Relaxed structures: NbW3CrN5

Biaxial strain was applied to NbW3CrN5 in the (0001) plane. Positive strain is tensile. The atoms and the rest of the lattice relaxed, so that the only stress is the imposed one.

NbW3CrN5 (P3m1), -0.5% biaxial strain in the (0001) plane, spin-polarized, relaxed in PBE (VASP):
{"group": "P3m1", "cell": {"a": 2.858, "c": 14.182}, "sites": [["Cr", "1a", 0, 0, 0.6998], ["N", "1c", "2/3", "1/3", 0.1979], ["N", "1c", "2/3", "1/3", 0.4076], ["N", "1c", "2/3", "1/3", 0.6059], ["N", "1c", "2/3", "1/3", 0.7902], ["N", "1c", "2/3", "1/3", 0.9982], ["Nb", "1a", 0, 0, 0.8915], ["W", "1a", 0, 0, 0.0973], ["W", "1a", 0, 0, 0.303], ["W", "1a", 0, 0, 0.5087]]}

NbW3CrN5 (P3m1), -1% biaxial strain in the (0001) plane, spin-polarized, relaxed in PBE (VASP):
{"group": "P3m1", "cell": {"a": 2.843, "c": 14.222}, "sites": [["Cr", "1a", 0, 0, 0.6998], ["N", "1c", "2/3", "1/3", 0.1976], ["N", "1c", "2/3", "1/3", 0.4078], ["N", "1c", "2/3", "1/3", 0.6062], ["N", "1c", "2/3", "1/3", 0.79], ["N", "1c", "2/3", "1/3", 0.9981], ["Nb", "1a", 0, 0, 0.8914], ["W", "1a", 0, 0, 0.0972], ["W", "1a", 0, 0, 0.303], ["W", "1a", 0, 0, 0.5089]]}

NbW3CrN5 (P3m1), -1.5% biaxial strain in the (0001) plane, spin-polarized, relaxed in PBE (VASP):
{"group": "P3m1", "cell": {"a": 2.829, "c": 14.264}, "sites": [["Cr", "1a", 0, 0, 0.6999], ["N", "1c", "2/3", "1/3", 0.1973], ["N", "1c", "2/3", "1/3", 0.4081], ["N", "1c", "2/3", "1/3", 0.6066], ["N", "1c", "2/3", "1/3", 0.7897], ["N", "1c", "2/3", "1/3", 0.998], ["Nb", "1a", 0, 0, 0.8913], ["W", "1a", 0, 0, 0.097], ["W", "1a", 0, 0, 0.3031], ["W", "1a", 0, 0, 0.509]]}

NbW3CrN5 (P3m1), -1.5% biaxial strain in the (0001) plane, other dimensions held, spin-polarized, relaxed in PBE (VASP):
{"group": "P3m1", "cell": {"a": 2.829, "c": 14.145}, "sites": [["Cr", "1a", 0, 0, 0.6996], ["N", "1c", "2/3", "1/3", 0.1977], ["N", "1c", "2/3", "1/3", 0.4078], ["N", "1c", "2/3", "1/3", 0.607], ["N", "1c", "2/3", "1/3", 0.7897], ["N", "1c", "2/3", "1/3", 0.9978], ["Nb", "1a", 0, 0, 0.8912], ["W", "1a", 0, 0, 0.0971], ["W", "1a", 0, 0, 0.3031], ["W", "1a", 0, 0, 0.509]]}
